Relaxed structures: AgCu4Sn

One point defect at a time was put into AgCu4Sn: Cu vacancy; Ag-on-Cu antisite; Ag vacancy. The perfect cell has 24 atoms. Its lattice was held, and the atoms relaxed.

A neutral Cu vacancy in AgCu4Sn (F-43m), 24-atom cell, relaxed in r2SCAN (VASP):
{"group": "R3m", "cell": {"a": 9.877, "c": 12.096}, "sites": [["Ag", "3a", 0, 0, 0.9952], ["Ag", "9b", 0.1669, 0.3338, 0.334], ["Cu", "9b", 0.0826, 0.1651, 0.7876], ["Cu", "9b", 0.1653, 0.0826, 0.4658], ["Cu", "9b", 0.1676, 0.3352, 0.9587], ["Cu", "18c", 0.0003, 0.2504, 0.1243], ["Sn", "3a", 0, 0, 0.2476], ["Sn", "9b", 0.0005, 0.5002, 0.2492]]}

A neutral Cu vacancy in AgCu4Sn (F-43m), 24-atom cell, relaxed in PBEsol (VASP):
{"group": "R3m", "cell": {"a": 9.819, "c": 12.026}, "sites": [["Ag", "3a", 0, 0, 0.9947], ["Ag", "9b", 0.0013, 0.5007, 0.0013], ["Cu", "9b", 0.0826, 0.1651, 0.7866], ["Cu", "9b", 0.1655, 0.0827, 0.4663], ["Cu", "9b", 0.1677, 0.3355, 0.9586], ["Cu", "18c", 0.0004, 0.2505, 0.1241], ["Sn", "3a", 0, 0, 0.2477], ["Sn", "9b", 0.0014, 0.5007, 0.2497]]}

A neutral Ag-on-Cu antisite in AgCu4Sn (F-43m), 24-atom cell, relaxed in r2SCAN (VASP):
{"group": "R3m", "cell": {"a": 9.877, "c": 12.096}, "sites": [["Ag", "3a", 0, 0, 0.0038], ["Ag", "3a", 0, 0, 0.6254], ["Ag", "9b", 0.0028, 0.5014, 0.9995], ["Cu", "9b", 0.0838, 0.1677, 0.7988], ["Cu", "9b", 0.1669, 0.3337, 0.9586], ["Cu", "9b", 0.1679, 0.084, 0.4513], ["Cu", "18c", 0.0003, 0.2504, 0.1249], ["Sn", "3a", 0, 0, 0.248], ["Sn", "9b", 0.1692, 0.3384, 0.5831]]}

A neutral Ag-on-Cu antisite in AgCu4Sn (F-43m), 24-atom cell, relaxed in PBEsol (VASP):
{"group": "R3m", "cell": {"a": 9.819, "c": 12.026}, "sites": [["Ag", "3a", 0, 0, 0.0035], ["Ag", "3a", 0, 0, 0.6253], ["Ag", "9b", 0.0027, 0.5013, 0.9995], ["Cu", "9b", 0.0838, 0.1676, 0.7984], ["Cu", "9b", 0.1669, 0.3337, 0.9586], ["Cu", "9b", 0.1679, 0.0839, 0.4516], ["Cu", "18c", 0.0004, 0.2504, 0.1249], ["Sn", "3a", 0, 0, 0.248], ["Sn", "9b", 0.1689, 0.3378, 0.5832]]}

A neutral Ag vacancy in AgCu4Sn (F-43m), 24-atom cell, relaxed in r2SCAN (VASP):
{"group": "P-43m", "cell": {"a": 6.984}, "sites": [["Ag", "3c", 0, 0.5, 0.5], ["Cu", "4e", 0.3753, 0.3753, 0.6247], ["Cu", "12i", 0.1259, 0.1259, 0.6246], ["Sn", "4e", 0.2401, 0.2401, 0.2401]]}

A neutral Ag vacancy in AgCu4Sn (F-43m), 24-atom cell, relaxed in PBEsol (VASP):
{"group": "P-43m", "cell": {"a": 6.943}, "sites": [["Ag", "3c", 0, 0.5, 0.5], ["Cu", "4e", 0.3754, 0.3754, 0.6246], ["Cu", "12i", 0.1262, 0.1262, 0.6241], ["Sn", "4e", 0.2401, 0.2401, 0.2401]]}
